Relaxed structures: TaPd7

In TaPd7, every Pd atom was replaced by Ni or Pt. Each began in the structure of TaPd7, and the atoms and the lattice relaxed within its symmetry.

TaPd7 (I4/mmm), relaxed in PBEsol (VASP):
{"group": "I4/mmm", "cell": {"a": 3.919, "c": 15.382}, "sites": [["Pd", "2b", 0, 0, 0.5], ["Pd", "4e", 0, 0, 0.2516], ["Pd", "8g", 0, 0.5, 0.1216], ["Ta", "2a", 0, 0, 0]]}

TaNi7 (I4/mmm), held on the lattice of TaPd7, spin-polarized, relaxed in PBEsol (VASP):
{"group": "I4/mmm", "cell": {"a": 3.919, "c": 15.382}, "sites": [["Ni", "2b", 0, 0, 0.5], ["Ni", "4e", 0, 0, 0.2577], ["Ni", "8g", 0, 0.5, 0.1197], ["Ta", "2a", 0, 0, 0]]}
